Relaxed structures: HfC

The amount of W in HfC was varied, by putting it in place of one Hf atom in cells of 32, 16 and 8 atoms. In each cell the atoms and the lattice relaxed.

W substituting for Hf in HfC (Fm-3m), 6.25% W, relaxed in PBEsol (VASP):
{"group": "Im-3m", "cell": {"a": 9.169}, "sites": [["C", "8c", 0.25, 0.25, 0.25], ["C", "12d", 0, 0.25, 0.5], ["C", "12e", 0, 0, 0.2431], ["Hf", "6b", 0, 0, 0.5], ["Hf", "24h", 0, 0.2496, 0.2496], ["W", "2a", 0, 0, 0]]}

W substituting for Hf in HfC (Fm-3m), 12.5% W, relaxed in PBEsol (VASP):
{"group": "Fm-3m", "cell": {"a": 9.125}, "sites": [["C", "8c", 0.25, 0.25, 0.25], ["C", "24e", 0, 0, 0.2441], ["Hf", "4b", 0, 0, 0.5], ["Hf", "24d", 0, 0.25, 0.25], ["W", "4a", 0, 0, 0]]}

W substituting for Hf in HfC (Fm-3m), 25% W, relaxed in PBEsol (VASP):
{"group": "Pm-3m", "cell": {"a": 4.525}, "sites": [["C", "1b", 0.5, 0.5, 0.5], ["C", "3d", 0, 0, 0.5], ["Hf", "3c", 0, 0.5, 0.5], ["W", "1a", 0, 0, 0]]}
